Crystal record: In3Ga5TeSe7 (Cm)

The starting structure is that of GaSe (P6_3/mmc), with 3/8 of the Ga replaced by In and 1/8 of the Se replaced by Te in one ordered arrangement.

Method
Structure relaxed by PBE+D3(BJ) in the program GPAW. Also run on that structure: the hybrid HSE06@PBE (GPAW). Relaxed separately: the machine-learned potential MACE-MPA-0+D3(BJ).

Computing times, on virtual CPUs of a shared server
Method | k-points | One run
PBE+D3(BJ) (GPAW) | 7×4×7 | 12 min on 8 CPUs
SCAN (VASP) | 7×4×7 | not given
HSE06@PBE (GPAW) | 4×2×4 | 33 min on 6 CPUs
MACE-MPA-0+D3(BJ) | n/a | under 1 s on 1 CPU
One run is the wall time to compute the 16-atom cell from scratch, at fixed geometry with those k-points, plus any analysis of its bands, orbitals and charges, which differs between methods.

Spin-orbit coupling is left out of the properties listed below, though the crystal holds Te.

Structure
The crystal is monoclinic (Cm). Its primitive cell in extended XYZ format, in Å:
16
Lattice="0 -3.9004 0 -6.7625 0 0.0017 3.3538 1.9502 -16.3711" pbc="T T T"
Ga -2.251 0 -13.724
Ga -1.121 -1.95 -2.636
Ga 1.068 -1.95 -13.563
Ga -4.488 0 -5.459
Ga 1.025 -1.95 -11.089
Se -2.308 0 -6.63
Se -1.12 -1.95 -14.837
Se -1.07 -1.95 -9.787
Se -2.202 0 -1.508
Se 1.17 -1.95 -6.57
Se 2.197 0 -14.709
Se -5.693 -1.95 -1.491
In -1.153 -1.95 -5.256
In -2.202 0 -11.134
In -4.514 0 -2.84
Te -4.609 0 -9.721

Properties
Method | Band gap (eV) | Formation energy (eV/atom) | Volume per atom (Å³) | Bulk modulus (GPa)
PBE+D3(BJ) | 0.48 | −0.487 | 26.99 | n/a
HSE06@PBE | 1.10 | n/a | n/a | n/a
MACE-MPA-0+D3(BJ) | n/a | −0.520 | 27.39 | 33

In PBE+D3(BJ) the gap is direct; the valence edge is mainly Se p.

Stability
At 0 K, MACE-MPA-0+D3(BJ) finds no imaginary vibration in a supercell of 64 atoms.